Relaxed structures: AuAg2Sn4

Biaxial strain was applied to AuAg2Sn4 in the (001) plane. Positive strain is tensile. Indices refer to the conventional cell of the ordered crystal (C2/m). The atoms and the rest of the lattice relaxed, so that the only stress is the imposed one.

AuAg2Sn4 (C2/m), -3% biaxial strain in the (001) plane, relaxed in r2SCAN:
{"group": "C2/m", "cell": {"a": 12.821, "b": 4.297, "c": 6.093, "beta": 107.16}, "sites": [["Ag", "4i", 0.2186, 0, 0.3413], ["Au", "2a", 0, 0, 0], ["Sn", "4i", 0.0551, 0.5, 0.3173], ["Sn", "4i", 0.1775, 0, 0.8322]]}

AuAg2Sn4 (C2/m), -3% biaxial strain in the (001) plane, relaxed in PBEsol:
{"group": "C2/m", "cell": {"a": 12.717, "b": 4.26, "c": 6.081, "beta": 108.82}, "sites": [["Ag", "4i", 0.2196, 0, 0.337], ["Au", "2a", 0, 0, 0], ["Sn", "4i", 0.0561, 0.5, 0.3206], ["Sn", "4i", 0.1746, 0, 0.8237]]}

AuAg2Sn4 (C2/m), -1.5% biaxial strain in the (001) plane, relaxed in r2SCAN:
{"group": "C2/m", "cell": {"a": 13.031, "b": 4.364, "c": 5.934, "beta": 106.33}, "sites": [["Ag", "4i", 0.217, 0, 0.3427], ["Au", "2a", 0, 0, 0], ["Sn", "4i", 0.0568, 0.5, 0.3152], ["Sn", "4i", 0.1778, 0, 0.8306]]}

AuAg2Sn4 (C2/m), -1.5% biaxial strain in the (001) plane, relaxed in PBEsol:
{"group": "C2/m", "cell": {"a": 12.919, "b": 4.326, "c": 5.907, "beta": 107.64}, "sites": [["Ag", "4i", 0.218, 0, 0.3376], ["Au", "2a", 0, 0, 0], ["Sn", "4i", 0.0583, 0.5, 0.3189], ["Sn", "4i", 0.1747, 0, 0.8211]]}

AuAg2Sn4 (C2/m), +1.5% biaxial strain in the (001) plane, relaxed in r2SCAN:
{"group": "C2/m", "cell": {"a": 13.429, "b": 4.496, "c": 5.767, "beta": 107.1}, "sites": [["Ag", "4i", 0.2178, 0, 0.3444], ["Au", "2a", 0, 0, 0], ["Sn", "4i", 0.0586, 0.5, 0.3147], ["Sn", "4i", 0.1762, 0, 0.8271]]}

AuAg2Sn4 (C2/m), +1.5% biaxial strain in the (001) plane, relaxed in PBEsol:
{"group": "C2/m", "cell": {"a": 13.312, "b": 4.458, "c": 5.736, "beta": 108.37}, "sites": [["Ag", "4i", 0.2186, 0, 0.3381], ["Au", "2a", 0, 0, 0], ["Sn", "4i", 0.0605, 0.5, 0.3187], ["Sn", "4i", 0.1729, 0, 0.8167]]}

AuAg2Sn4 (C2/m), +3% biaxial strain in the (001) plane, relaxed in r2SCAN:
{"group": "C2/m", "cell": {"a": 13.629, "b": 4.563, "c": 5.673, "beta": 107.18}, "sites": [["Ag", "4i", 0.2189, 0, 0.345], ["Au", "2a", 0, 0, 0], ["Sn", "4i", 0.0598, 0.5, 0.3153], ["Sn", "4i", 0.175, 0, 0.8242]]}

AuAg2Sn4 (C2/m), +3% biaxial strain in the (001) plane, relaxed in PBEsol:
{"group": "C2/m", "cell": {"a": 13.509, "b": 4.524, "c": 5.648, "beta": 108.56}, "sites": [["Ag", "4i", 0.2191, 0, 0.3384], ["Au", "2a", 0, 0, 0], ["Sn", "4i", 0.0617, 0.5, 0.3194], ["Sn", "4i", 0.1718, 0, 0.8138]]}

AuAg2Sn4 (C2/m), +3% biaxial strain in the (001) plane, other dimensions held, relaxed in r2SCAN:
{"group": "C2/m", "cell": {"a": 13.627, "b": 4.563, "c": 5.862, "beta": 107.23}, "sites": [["Ag", "4i", 0.2176, 0, 0.3481], ["Au", "2a", 0, 0, 0], ["Sn", "4i", 0.058, 0.5, 0.3118], ["Sn", "4i", 0.1775, 0, 0.8329]]}

AuAg2Sn4 (C2/m), +3% biaxial strain in the (001) plane, other dimensions held, relaxed in PBEsol:
{"group": "C2/m", "cell": {"a": 13.509, "b": 4.524, "c": 5.831, "beta": 108.5}, "sites": [["Ag", "4i", 0.2189, 0, 0.3401], ["Au", "2a", 0, 0, 0], ["Sn", "4i", 0.0607, 0.5, 0.3167], ["Sn", "4i", 0.1736, 0, 0.8203]]}
